Relaxed structures: Sr2Ca2SiGe

In Sr2Ca2SiGe, one Ca atom in 8 (next to 1 Ge and 3 Si) was replaced by Sc, Y or La. All runs used one cell of 24 atoms, in which the atoms and the lattice relaxed.

Sc substituting for Ca (next to 1 Ge and 3 Si) in Sr2Ca2SiGe (Pmn21), 1 in 8, spin-polarized, relaxed in PBEsol (GPAW):
24
Lattice="-4.8782 7.9972 -0.0596 -4.8782 -7.9972 0.0596 4.8782 -0.0673 8.9351" pbc="T T T"
Ca -7.299 -3.172 0.695
Ca -2.457 -3.172 0.695
Si -7.46 -0.174 0.836
Si -2.296 -0.174 0.836
Sr -4.878 2.199 1.517
Sr -4.878 -5.868 1.609
Sr -4.878 -1.918 2.938
Sr 0 -1.863 2.859
Ge -2.439 -4.19 3.546
Ge -2.439 3.807 3.486
Ca -2.425 -7.244 3.832
Ca -2.454 0.753 3.773
Ca 0 3.126 5.141
Ca -4.878 3.16 5.106
Si 0 0.114 5.418
Si -4.878 0.046 5.597
Sr -2.429 -2.176 6.132
Sr -2.449 5.821 6.072
Sr -2.509 1.755 7.301
Sr 2.509 1.755 7.301
Ge 0 -3.879 8.019
Ge 0 4.26 7.976
Sc 0 7.071 8.247
Ca 0 -0.849 8.289

Y substituting for Ca (next to 1 Ge and 3 Si) in Sr2Ca2SiGe (Pmn21), 1 in 8, spin-polarized, relaxed in PBEsol (GPAW):
24
Lattice="-4.9005 7.9898 -0.0236 -4.9005 -7.9898 0.0236 4.9005 -0.0266 9.0096" pbc="T T T"
Ca -7.329 -3.181 0.694
Ca -2.472 -3.181 0.694
Si -7.427 -0.145 0.891
Si -2.374 -0.145 0.891
Sr -4.9 -5.837 1.621
Sr -4.9 2.169 1.597
Sr -4.9 -1.865 2.928
Sr 0 -1.851 2.894
Ge -2.455 3.834 3.543
Ge -2.446 -4.156 3.567
Ca -2.455 -7.213 3.847
Ca -2.446 0.777 3.824
Ca -4.9 3.148 5.171
Ca 0 3.171 5.175
Si -4.9 0.081 5.541
Si 0 0.133 5.462
Sr -2.406 -2.169 6.138
Sr -2.495 5.821 6.115
Sr -2.457 1.817 7.37
Sr 2.457 1.817 7.37
Ge 0 -3.868 8.065
Ge 0 4.207 8.064
Ca 0 -0.818 8.345
Y 0 7.136 8.309

La substituting for Ca (next to 1 Ge and 3 Si) in Sr2Ca2SiGe (Pmn21), 1 in 8, relaxed in PBEsol (GPAW):
24
Lattice="-4.9182 7.9775 0.0038 -4.9182 -7.9775 -0.0038 4.9182 0.0042 9.0837" pbc="T T T"
Ca -7.353 -3.195 0.697
Ca -2.484 -3.195 0.697
Si -7.394 -0.131 0.951
Si -2.443 -0.131 0.951
Sr -4.918 -5.813 1.636
Sr -4.918 2.138 1.659
Sr -4.918 -1.816 2.927
Sr 0 -1.834 2.919
Ge -2.454 -4.121 3.591
Ge -2.464 3.856 3.594
Ca -2.476 -7.177 3.867
Ca -2.442 0.801 3.871
Ca -4.918 3.151 5.225
Ca 0 3.204 5.209
Si -4.918 0.123 5.472
Si 0 0.143 5.516
Sr -2.413 -2.152 6.161
Sr -2.505 5.826 6.165
Sr -2.414 1.85 7.439
Sr 2.414 1.85 7.439
Ge 0 -3.879 8.118
Ge 0 4.162 8.137
Ca 0 -0.808 8.411
La 0 7.198 8.356
